Relaxed structures: Hf2ZrCN2

One point defect at a time was put into Hf2ZrCN2: N vacancy (next to 6 Hf); Hf-on-Zr antisite; N interstitial. The perfect cell has 24 atoms. Its lattice was held, and the atoms relaxed.

A neutral N vacancy (next to 6 Hf) in Hf2ZrCN2 (P3m1), 24-atom cell, relaxed in PBEsol (VASP):
{"group": "P3m1", "cell": {"a": 6.445, "c": 7.883}, "sites": [["C", "1b", "1/3", "2/3", 0.16], ["C", "3d", 0.3323, 0.1662, 0.1619], ["Hf", "1b", "1/3", "2/3", 0.669], ["Hf", "1c", "2/3", "1/3", 0.0004], ["Hf", "3d", 0.1703, 0.3405, 0.0032], ["Hf", "3d", 0.3404, 0.1702, 0.6641], ["N", "1c", "2/3", "1/3", 0.5112], ["N", "3d", 0.0007, 0.5003, 0.828], ["N", "3d", 0.1664, 0.3328, 0.5108], ["Zr", "1a", 0, 0, 0.329], ["Zr", "3d", 0.5003, 0.0006, 0.3329]]}

A neutral Hf-on-Zr antisite in Hf2ZrCN2 (P3m1), 24-atom cell, relaxed in PBEsol (VASP):
{"group": "P3m1", "cell": {"a": 6.445, "c": 7.883}, "sites": [["C", "1b", "1/3", "2/3", 0.1618], ["C", "3d", 0.3313, 0.1657, 0.1634], ["Hf", "1a", 0, 0, 0.3307], ["Hf", "1b", "1/3", "2/3", 0.6655], ["Hf", "1c", "2/3", "1/3", 0.0026], ["Hf", "3d", 0.1668, 0.3337, 0.0019], ["Hf", "3d", 0.3336, 0.1668, 0.6665], ["N", "1a", 0, 0, 0.8273], ["N", "1c", "2/3", "1/3", 0.5113], ["N", "3d", 0.0003, 0.5001, 0.8273], ["N", "3d", 0.1646, 0.3292, 0.5095], ["Zr", "3d", 0.0001, 0.5, 0.3317]]}

A neutral N interstitial in Hf2ZrCN2 (P3m1), 24-atom cell, relaxed in PBEsol (VASP):
{"group": "P3m1", "cell": {"a": 6.445, "c": 7.883}, "sites": [["C", "1a", 0, 0, 0.1724], ["C", "3d", 0.0001, 0.5001, 0.1718], ["Hf", "1a", 0, 0, 0.696], ["Hf", "1b", "1/3", "2/3", 0.0046], ["Hf", "3d", 0.0034, 0.5017, 0.6683], ["Hf", "3d", 0.3557, 0.1778, 0.0104], ["N", "1a", 0, 0, 0.9901], ["N", "1b", "1/3", "2/3", 0.5137], ["N", "1c", "2/3", "1/3", 0.8332], ["N", "3d", 0.1807, 0.3615, 0.823], ["N", "3d", 0.3259, 0.163, 0.5212], ["Zr", "1c", "2/3", "1/3", 0.3431], ["Zr", "3d", 0.1677, 0.3355, 0.3415]]}
